Computed properties of Mn3Au5 (P4/mmm)

Mn3Au5 was built from Ti3Au5 (P4/mmm) by replacing Ti by Hf, then replacing Hf by Mn.

How was it computed?
VASP relaxed the cell in r2SCAN, with PBE PAW potentials (Mn_pv, Au), a 500 eV cutoff, Gaussian smearing of 0.1 eV. A copy was also relaxed with PBEsol (VASP) and the machine-learned potential PET-OMat-S.

Computing times, on virtual CPUs of a shared Intel Xeon server
Method | k-points | One run
r2SCAN (VASP) | 12×12×4 | 4.3 min on 8 CPUs
PBEsol (VASP) | 12×12×4 | 3.1 min on 4 CPUs
PET-OMat-S | n/a | under 1 s on 1 CPU
One run is the wall time to compute the 8-atom cell from scratch, at fixed geometry with those k-points, plus any analysis of its bands, orbitals and charges, which differs between methods.

The formation energy's elemental references include antiferromagnetic fcc Mn. The density of states is a broadened average over interpolated bands, and can be 20% or more from the value at the Fermi level itself. Bulk Mn3Au5 was computed with parallel spins. At its relaxed geometry under PBEsol, the lower of two antiparallel starts ends about 20 meV per magnetic atom higher, and no other order was tried.

Where are the atoms?
data_Mn3Au5
_symmetry_space_group_name_H-M 'P4/mmm'
_symmetry_Int_Tables_number 123
_cell_length_a 3.378
_cell_length_b 3.378
_cell_length_c 11.713
_cell_angle_alpha 90
_cell_angle_beta 90
_cell_angle_gamma 90
loop_
_atom_site_label
_atom_site_fract_x
_atom_site_fract_y
_atom_site_fract_z
Mn1 0 0 0
Mn2 0.5 0.5 0.3704
Au1 0 0 0.5
Au2 0 0 0.2553
Au3 0.5 0.5 0.1197

What does the calculation predict?
Property | r2SCAN | PBEsol | PET-OMat-S
Formation energy (eV/atom) | −0.314 | −0.031 | −0.116
Spin moment per atom (μB) | 1.59 | 1.51 | n/a
Volume per atom (Å³) | 16.71 | 15.93 | 16.81
Bulk modulus (GPa) | n/a | n/a | 116
Density of states at E_F (states/eV per atom) | 0.32 | 0.39 | n/a

It has no band gap in r2SCAN, and the states at the Fermi level are mainly Mn d, Au p and Au d.

What is known of its stability?
At 0 K, PET-OMat-S finds a vibration that is very soft or unstable.